Relaxed structures: KTlSe2

In KTlSe2, a fraction x of the Se atoms was replaced by S. Every composition used one cell of 8 atoms with 4 of these sites, and the atoms and the lattice relaxed.

KTlSe2 (I4/mcm), relaxed in optB88-vdW (VASP):
{"group": "I4/mcm", "cell": {"a": 8.091, "c": 7.169}, "sites": [["K", "4a", 0, 0, 0.25], ["Se", "8h", 0.1814, 0.3186, 0.5], ["Tl", "4b", 0, 0.5, 0.25]]}

KTlSe2 (I4/mcm), relaxed in MS-B86bl (VASP):
{"group": "I4/mcm", "cell": {"a": 8.409, "c": 7.235}, "sites": [["K", "4a", 0, 0, 0.25], ["Se", "8h", 0.1691, 0.3309, 0.5], ["Tl", "4b", 0, 0.5, 0.25]]}

KTlSe2 (I4/mcm), relaxed in LDA (CP2K):
{"group": "I4/mcm", "cell": {"a": 7.869, "c": 6.982}, "sites": [["K", "4a", 0, 0, 0.25], ["Se", "8h", 0.183, 0.317, 0.5], ["Tl", "4b", 0, 0.5, 0.25]]}

K2Tl2Se3S (Fmm2), relaxed in PBEsol (our DFT code):
{"group": "Fmm2", "cell": {"a": 7.007, "b": 11.186, "c": 11.317}, "sites": [["K", "8b", 0.25, 0.25, 0.2503], ["S", "4a", 0, 0, 0.329], ["Se", "4a", 0, 0, 0.6786], ["Se", "8c", 0, 0.1806, 0.9986], ["Tl", "8d", 0.2476, 0, 0.4974]]}

K2Tl2Se3S (Fmm2), relaxed in LDA (CP2K):
{"group": "Fmm2", "cell": {"a": 6.936, "b": 10.981, "c": 11.071}, "sites": [["K", "8b", 0.25, 0.25, 0.2502], ["S", "4a", 0, 0, 0.3244], ["Se", "4a", 0, 0, 0.6829], ["Se", "8c", 0, 0.1843, 0.999], ["Tl", "8d", 0.2475, 0, 0.4972]]}

KTlSeS (Ima2), relaxed in PBEsol (our DFT code):
{"group": "Ima2", "cell": {"a": 6.957, "b": 7.889, "c": 7.879}, "sites": [["K", "4a", 0, 0, 0.2509], ["S", "4b", 0.25, 0.1708, 0.5752], ["Se", "4b", 0.25, 0.6813, 0.4291], ["Tl", "4a", 0, 0, 0.7448]]}

KTlSeS (Ima2), relaxed in optB88-vdW (VASP):
{"group": "Ima2", "cell": {"a": 7.062, "b": 7.943, "c": 7.932}, "sites": [["K", "4a", 0, 0, 0.2512], ["S", "4b", 0.25, 0.1739, 0.5727], ["Se", "4b", 0.25, 0.6831, 0.4316], ["Tl", "4a", 0, 0, 0.7445]]}

KTlSeS (Ima2), relaxed in MS-B86bl (VASP):
{"group": "Ima2", "cell": {"a": 7.125, "b": 8.283, "c": 8.251}, "sites": [["K", "4a", 0, 0, 0.2518], ["S", "4b", 0.25, 0.1603, 0.5837], ["Se", "4b", 0.25, 0.672, 0.4191], ["Tl", "4a", 0, 0, 0.7454]]}

KTlSeS (Ima2), relaxed in r2SCAN+D3(BJ) (GPAW):
{"group": "Ima2", "cell": {"a": 6.963, "b": 7.877, "c": 7.872}, "sites": [["K", "4a", 0, 0, 0.251], ["S", "4b", 0.25, 0.1714, 0.5755], ["Se", "4b", 0.25, 0.6805, 0.4289], ["Tl", "4a", 0, 0, 0.7447]]}

KTlSeS (Ima2), relaxed in LDA (CP2K):
{"group": "Ima2", "cell": {"a": 6.885, "b": 7.721, "c": 7.719}, "sites": [["K", "4a", 0, 0, 0.2508], ["S", "4b", 0.25, 0.1757, 0.5713], ["Se", "4b", 0.25, 0.6851, 0.4335], ["Tl", "4a", 0, 0, 0.7444]]}

K2Tl2SeS3 (Fmm2), relaxed in PBEsol (our DFT code):
{"group": "Fmm2", "cell": {"a": 6.91, "b": 11.106, "c": 10.963}, "sites": [["K", "8b", 0.25, 0.25, 0.2494], ["S", "4a", 0, 0, 0.1748], ["S", "8c", 0, 0.1725, 0.5016], ["Se", "4a", 0, 0, 0.8179], ["Tl", "8d", 0.2477, 0, 0.5026]]}

K2Tl2SeS3 (Fmm2), relaxed in LDA (CP2K):
{"group": "Fmm2", "cell": {"a": 6.837, "b": 10.847, "c": 10.752}, "sites": [["K", "8b", 0.25, 0.25, 0.2495], ["S", "4a", 0, 0, 0.1789], ["S", "8c", 0, 0.1773, 0.5012], ["Se", "4a", 0, 0, 0.8142], ["Tl", "8d", 0.2477, 0, 0.5028]]}

KTlS2 (I4/mcm), relaxed in r2SCAN (our DFT code):
{"group": "I4/mcm", "cell": {"a": 7.816, "c": 6.919}, "sites": [["K", "4a", 0, 0, 0.25], ["S", "8h", 0.1724, 0.3276, 0.5], ["Tl", "4b", 0, 0.5, 0.25]]}

KTlS2 (I4/mcm), relaxed in PBEsol (our DFT code):
{"group": "I4/mcm", "cell": {"a": 7.714, "c": 6.858}, "sites": [["K", "4a", 0, 0, 0.25], ["S", "8h", 0.1747, 0.3253, 0.5], ["Tl", "4b", 0, 0.5, 0.25]]}

KTlS2 (I4/mcm), relaxed in optB88-vdW (VASP):
{"group": "I4/mcm", "cell": {"a": 7.758, "c": 6.953}, "sites": [["K", "4a", 0, 0, 0.25], ["S", "8h", 0.1772, 0.3228, 0.5], ["Tl", "4b", 0, 0.5, 0.25]]}

KTlS2 (I4/mcm), relaxed in MS-B86bl (VASP):
{"group": "I4/mcm", "cell": {"a": 8.091, "c": 7.013}, "sites": [["K", "4a", 0, 0, 0.25], ["S", "8h", 0.1655, 0.3345, 0.5], ["Tl", "4b", 0, 0.5, 0.25]]}

KTlS2 (I4/mcm), relaxed in r2SCAN+D3(BJ) (GPAW):
{"group": "I4/mcm", "cell": {"a": 7.701, "c": 6.859}, "sites": [["K", "4a", 0, 0, 0.25], ["S", "8h", 0.1749, 0.3251, 0.5], ["Tl", "4b", 0, 0.5, 0.25]]}

KTlS2 (I4/mcm), relaxed in LDA (CP2K):
{"group": "I4/mcm", "cell": {"a": 7.546, "c": 6.785}, "sites": [["K", "4a", 0, 0, 0.25], ["S", "8h", 0.1792, 0.3208, 0.5], ["Tl", "4b", 0, 0.5, 0.25]]}
